Relaxed structures: Ga3AlBAs5

Films of Ga3AlBAs5 with (010) faces were cut to different thicknesses. Each has the bulk's composition, and bare surfaces. Indices refer to the conventional cell of the ordered crystal (Cm). The in-plane lattice was held at the bulk's, and all atoms relaxed.

Ga3AlBAs5 (Cm), relaxed in r2SCAN+D3(BJ):
{"group": "Cm", "cell": {"a": 12.803, "b": 3.858, "c": 9.484, "beta": 119.04}, "sites": [["Al", "2a", 0.0039, 0, 0.005], ["As", "2a", 0.1053, 0.5, 0.656], ["As", "2a", 0.2173, 0, 0.0821], ["As", "2a", 0.294, 0.5, 0.4203], ["As", "2a", 0.404, 0, 0.8436], ["As", "2a", 0.4773, 0.5, 0.2439], ["B", "2a", 0.302, 0.5, 0.2057], ["Ga", "2a", 0.0932, 0.5, 0.3929], ["Ga", "2a", 0.2062, 0, 0.817], ["Ga", "2a", 0.3968, 0, 0.5836]]}

The (010) surface of Ga3AlBAs5 (Cm), 3.9 Å film, relaxed in HSE06:
20
Lattice="11.7334 -0.0034 0 -2.6785 9.1571 0 0 0 14.933" pbc="T T F"
As 9.142 4.881 6
As -1.076 8.614 6.035
As 7.964 1.047 6.452
As 4.292 6.988 6.459
As 2.649 3.289 6.587
Ga -0.934 6.369 6.954
Ga 9.559 2.776 7.126
B 5.629 8.342 7.207
Ga 3.013 0.983 7.282
Al 11.573 0.189 7.471
Al 4.368 4.769 7.462
B 1.101 3.765 7.726
Ga 7.54 5.56 7.651
Ga 2.353 7.356 7.807
Ga 6.272 1.789 7.979
As 7.177 7.866 8.346
As -0.236 2.411 8.474
As 0.758 5.627 8.481
As 4.615 0.304 8.933
As 6.13 4.034 8.898

The (010) surface of Ga3AlBAs5 (Cm), 3.9 Å film, relaxed in PBEsol:
20
Lattice="11.6918 -0.0002 0 -2.6665 9.1265 0 0 0 14.933" pbc="T T F"
As 9.113 4.862 6.003
As -1.066 8.58 6.023
As 4.289 6.973 6.439
As 7.944 1.046 6.451
As 2.639 3.275 6.573
Ga -0.938 6.351 6.971
Ga 9.525 2.772 7.153
B 5.613 8.318 7.212
Ga 2.996 0.977 7.285
Al 11.526 0.198 7.463
Al 4.347 4.761 7.47
Ga 7.508 5.54 7.648
B 1.1 3.754 7.721
Ga 2.345 7.335 7.78
Ga 6.241 1.788 7.962
As 7.152 7.838 8.36
As -0.224 2.409 8.494
As 0.764 5.61 8.482
As 4.6 0.298 8.93
As 6.113 4.016 8.91

The (010) surface of Ga3AlBAs5 (Cm), 3.9 Å film, relaxed in r2SCAN:
20
Lattice="11.7141 0.0008 0 -2.6708 9.1448 0 0 0 14.933" pbc="T T F"
As 9.133 4.877 6.011
As -1.067 8.602 6.041
As 7.947 1.057 6.457
As 4.28 6.979 6.459
As 2.648 3.282 6.599
Ga -0.932 6.365 6.956
Ga 9.541 2.775 7.132
B 5.618 8.335 7.202
Ga 3.015 0.979 7.278
Al 11.558 0.192 7.474
Al 4.365 4.764 7.459
B 1.097 3.762 7.731
Ga 7.536 5.552 7.655
Ga 2.349 7.347 7.801
Ga 6.26 1.793 7.977
As 7.17 7.854 8.334
As -0.242 2.406 8.474
As 0.754 5.629 8.476
As 4.612 0.304 8.922
As 6.126 4.03 8.892

The (010) surface of Ga3AlBAs5 (Cm), 3.9 Å film, relaxed in r2SCAN+D3(BJ):
20
Lattice="11.6618 -0.0001 0 -2.6596 9.1039 0 0 0 14.933" pbc="T T F"
As 9.09 4.854 6.005
As -1.062 8.565 6.029
As 7.909 1.054 6.445
As 4.26 6.944 6.444
As 2.632 3.269 6.586
Ga -0.926 6.337 6.954
Ga 9.501 2.762 7.132
B 5.593 8.296 7.196
Ga 3.003 0.975 7.275
Al 11.507 0.188 7.475
Al 4.347 4.74 7.458
B 1.092 3.744 7.737
Ga 7.504 5.527 7.658
Ga 2.341 7.314 7.801
Ga 6.234 1.785 7.979
As 7.133 7.821 8.347
As -0.241 2.392 8.489
As 0.748 5.606 8.488
As 4.589 0.302 8.928
As 6.098 4.013 8.904

The (010) surface of Ga3AlBAs5 (Cm), 5.8 Å film, relaxed in HSE06:
30
Lattice="11.7334 -0.0034 0 -2.6785 9.1571 0 0 0 16.866" pbc="T T F"
As 8.995 4.992 6.181
As -1.467 8.659 6.196
As 7.957 1.02 6.276
As 4.162 7.096 6.282
As 2.308 3.411 6.493
Ga 2.932 1.071 6.818
Ga 9.626 2.738 6.829
Ga -0.867 6.393 6.793
Al 4.331 4.736 6.875
B 5.646 8.308 6.996
As 4.651 0.368 8.433
Ga 6.781 1.573 8.433
As -0.276 2.397 8.433
B 1.421 3.673 8.433
As 6.044 3.949 8.433
Ga 7.96 5.474 8.433
As 0.858 5.704 8.433
Ga 2.848 7.224 8.433
As 7.052 7.847 8.433
Al -2.502 9.121 8.433
B 5.646 8.308 9.87
Ga 2.932 1.071 10.048
Ga 9.626 2.738 10.037
Al 4.331 4.736 9.991
Ga -0.867 6.393 10.073
As 2.308 3.411 10.373
As 7.957 1.02 10.59
As 4.162 7.096 10.584
As 8.995 4.992 10.685
As -1.467 8.659 10.67

The (010) surface of Ga3AlBAs5 (Cm), 5.8 Å film, relaxed in PBEsol:
30
Lattice="11.6918 -0.0002 0 -2.6665 9.1265 0 0 0 16.866" pbc="T T F"
As 8.942 4.983 6.171
As -1.46 8.636 6.187
As 7.918 1.005 6.268
As 4.15 7.104 6.27
As 2.273 3.393 6.486
Ga -0.889 6.376 6.836
Ga 2.928 1.066 6.85
Ga 9.561 2.737 6.865
Al 4.286 4.74 6.911
B 5.631 8.283 7.037
As 4.665 0.371 8.433
Ga 6.828 1.564 8.433
As -0.287 2.391 8.433
B 1.454 3.643 8.433
As 6.016 3.932 8.433
Ga 7.976 5.438 8.433
As 0.86 5.686 8.433
Ga 2.894 7.183 8.433
As 7.046 7.813 8.433
Al -2.443 9.072 8.433
B 5.631 8.283 9.829
Ga 2.928 1.066 10.016
Ga 9.561 2.737 10.001
Al 4.286 4.74 9.955
Ga -0.889 6.376 10.03
As 2.273 3.393 10.38
As 7.918 1.005 10.598
As 4.15 7.104 10.596
As 8.942 4.983 10.695
As -1.46 8.636 10.679

The (010) surface of Ga3AlBAs5 (Cm), 5.8 Å film, relaxed in r2SCAN:
30
Lattice="11.7141 0.0008 0 -2.6708 9.1448 0 0 0 16.866" pbc="T T F"
As 8.982 4.992 6.187
As -1.455 8.65 6.2
As 7.943 1.03 6.278
As 4.154 7.084 6.282
As 2.312 3.397 6.485
Ga 2.934 1.066 6.819
Ga 9.607 2.742 6.831
Ga -0.867 6.389 6.796
Al 4.328 4.726 6.868
B 5.638 8.301 6.986
As 4.651 0.367 8.433
Ga 6.773 1.58 8.433
As -0.285 2.393 8.433
B 1.422 3.666 8.433
As 6.033 3.947 8.433
Ga 7.946 5.47 8.433
As 0.855 5.702 8.433
Ga 2.847 7.21 8.433
As 7.039 7.839 8.433
Al -2.498 9.11 8.433
B 5.638 8.301 9.88
Ga 2.934 1.066 10.047
Ga 9.607 2.742 10.035
Al 4.328 4.726 9.998
Ga -0.867 6.389 10.07
As 2.312 3.397 10.381
As 7.943 1.03 10.588
As 4.154 7.084 10.584
As 8.982 4.992 10.679
As -1.455 8.65 10.666

The (010) surface of Ga3AlBAs5 (Cm), 5.8 Å film, relaxed in r2SCAN+D3(BJ):
30
Lattice="11.6618 -0.0001 0 -2.6596 9.1039 0 0 0 16.866" pbc="T T F"
As 8.933 4.971 6.185
As -1.454 8.613 6.197
As 7.906 1.028 6.276
As 4.131 7.05 6.28
As 2.296 3.383 6.483
Ga 2.925 1.061 6.819
Ga 9.566 2.731 6.83
Ga -0.864 6.36 6.794
Al 4.311 4.7 6.865
B 5.614 8.263 6.984
As 4.633 0.364 8.433
Ga 6.751 1.573 8.433
As -0.285 2.382 8.433
B 1.415 3.65 8.433
As 6.008 3.928 8.433
Ga 7.914 5.447 8.433
As 0.848 5.678 8.433
Ga 2.837 7.173 8.433
As 7.008 7.804 8.433
Al -2.483 9.067 8.433
B 5.614 8.263 9.882
Ga 2.925 1.061 10.047
Ga 9.566 2.731 10.036
Al 4.311 4.7 10.001
Ga -0.864 6.36 10.072
As 2.296 3.383 10.383
As 7.906 1.028 10.59
As 4.131 7.05 10.586
As 8.933 4.971 10.681
As -1.454 8.613 10.669

The (010) surface of Ga3AlBAs5 (Cm), 7.7 Å film, relaxed in HSE06:
40
Lattice="11.7334 -0.0034 0 -2.6785 9.1571 0 0 0 18.799" pbc="T T F"
As -1.45 8.639 6.147
As 8.975 4.992 6.152
As 7.99 1.019 6.273
As 4.172 7.122 6.265
As 2.272 3.406 6.555
Ga 2.877 1.076 6.91
Ga 9.586 2.768 6.924
Ga -0.917 6.382 6.866
Al 4.244 4.788 6.991
B 5.617 8.328 7.078
Ga 6.697 1.653 8.292
Ga 7.84 5.531 8.296
Ga 2.753 7.257 8.311
Al -2.574 9.12 8.287
As 4.616 0.401 8.444
B 1.352 3.67 8.443
As -0.324 2.393 8.479
As 5.957 3.989 8.469
As 0.81 5.699 8.453
As 6.987 7.885 8.535
As 8.016 1.119 10.346
As 2.459 3.308 10.264
As 4.203 6.97 10.32
As -1.249 8.569 10.33
As 9.143 4.978 10.355
B 5.879 8.247 10.356
Ga 3.313 0.954 10.503
Ga 9.959 2.676 10.488
Al 4.631 4.54 10.513
Ga -0.509 6.234 10.507
B 1.09 3.751 11.721
Al 11.45 0.208 11.808
Ga 6.289 1.802 11.933
Ga 7.404 5.652 11.889
Ga 2.38 7.348 11.875
As 6.8 7.983 12.244
As -0.356 2.545 12.534
As 0.784 5.599 12.526
As 4.447 0.415 12.647
As 5.755 4.059 12.652

The (010) surface of Ga3AlBAs5 (Cm), 7.7 Å film, relaxed in PBEsol:
40
Lattice="11.6918 -0.0002 0 -2.6665 9.1265 0 0 0 18.799" pbc="T T F"
As -1.444 8.604 6.143
As 8.934 4.979 6.166
As 7.966 1.014 6.267
As 4.156 7.122 6.26
As 2.245 3.4 6.558
Ga 2.854 1.076 6.929
Ga 9.543 2.763 6.95
Ga -0.921 6.36 6.892
Al 4.211 4.791 7.021
B 5.603 8.303 7.083
Ga 6.687 1.645 8.286
Ga 7.823 5.521 8.311
Ga 2.753 7.225 8.314
Al -2.55 9.078 8.291
As 4.607 0.397 8.44
B 1.35 3.655 8.449
As -0.316 2.381 8.487
As 5.949 3.972 8.467
As 0.812 5.677 8.461
As 6.964 7.863 8.536
As 7.992 1.114 10.338
As 2.451 3.3 10.263
As 4.197 6.944 10.312
As -1.23 8.536 10.332
As 9.12 4.96 10.359
B 5.862 8.219 10.35
Ga 3.31 0.958 10.488
Ga 9.932 2.662 10.485
Al 4.629 4.515 10.508
Ga -0.492 6.208 10.513
B 1.091 3.739 11.716
Al 11.391 0.228 11.778
Ga 2.364 7.326 11.849
Ga 6.259 1.796 11.907
Ga 7.367 5.639 11.87
As 6.758 7.963 12.241
As -0.357 2.558 12.539
As 0.787 5.577 12.532
As 4.421 0.416 12.633
As 5.735 4.041 12.656

The (010) surface of Ga3AlBAs5 (Cm), 7.7 Å film, relaxed in r2SCAN:
40
Lattice="11.7141 0.0008 0 -2.6708 9.1448 0 0 0 18.799" pbc="T T F"
As 8.961 4.989 6.165
As -1.437 8.629 6.152
As 7.972 1.031 6.284
As 4.16 7.112 6.268
As 2.276 3.394 6.548
Ga 2.881 1.072 6.906
Ga 9.567 2.77 6.927
Ga -0.915 6.376 6.863
Al 4.243 4.779 6.976
B 5.612 8.318 7.07
Ga 6.684 1.66 8.299
Ga 7.83 5.523 8.305
Ga 2.75 7.247 8.312
Al -2.565 9.108 8.287
As 4.612 0.401 8.44
B 1.349 3.667 8.438
As 0.806 5.7 8.449
As -0.331 2.388 8.477
As 5.947 3.989 8.465
As 6.983 7.873 8.524
As 2.461 3.301 10.275
As 4.19 6.961 10.322
As -1.246 8.561 10.334
As 7.999 1.128 10.35
As 9.133 4.974 10.359
B 5.871 8.24 10.361
Ga 3.308 0.951 10.494
Ga 9.942 2.675 10.487
Al 4.628 4.536 10.512
Ga -0.509 6.232 10.5
B 1.09 3.746 11.729
Al 11.436 0.207 11.823
Ga 6.277 1.804 11.936
Ga 7.402 5.645 11.893
Ga 2.374 7.342 11.872
As 6.798 7.967 12.251
As -0.362 2.539 12.531
As 0.779 5.603 12.515
As 4.44 0.416 12.634
As 5.756 4.057 12.647

The (010) surface of Ga3AlBAs5 (Cm), 7.7 Å film, relaxed in r2SCAN+D3(BJ):
40
Lattice="11.6618 -0.0001 0 -2.6596 9.1039 0 0 0 18.799" pbc="T T F"
As -1.435 8.592 6.146
As 8.914 4.968 6.165
As 7.937 1.027 6.279
As 4.139 7.078 6.263
As 2.259 3.381 6.547
Ga 2.869 1.067 6.906
Ga 9.526 2.758 6.931
Ga -0.912 6.348 6.866
Al 4.225 4.755 6.978
B 5.586 8.28 7.07
Ga 6.659 1.652 8.296
Ga 7.797 5.499 8.308
Ga 2.739 7.211 8.309
Al -2.552 9.065 8.283
As 4.592 0.399 8.442
B 1.345 3.649 8.441
As -0.33 2.376 8.484
As 5.92 3.97 8.472
As 0.801 5.675 8.454
As 6.951 7.838 8.527
As 7.962 1.123 10.345
As 2.45 3.286 10.272
As 4.171 6.928 10.315
As -1.241 8.522 10.327
As 9.093 4.951 10.357
B 5.846 8.201 10.359
Ga 3.296 0.947 10.491
Ga 9.9 2.659 10.49
Al 4.609 4.513 10.516
Ga -0.501 6.204 10.503
B 1.085 3.728 11.729
Al 11.385 0.203 11.821
Ga 6.249 1.796 11.933
Ga 7.37 5.619 11.893
Ga 2.365 7.31 11.868
As 6.761 7.933 12.252
As -0.362 2.527 12.536
As 0.776 5.579 12.52
As 4.413 0.416 12.634
As 5.726 4.04 12.653
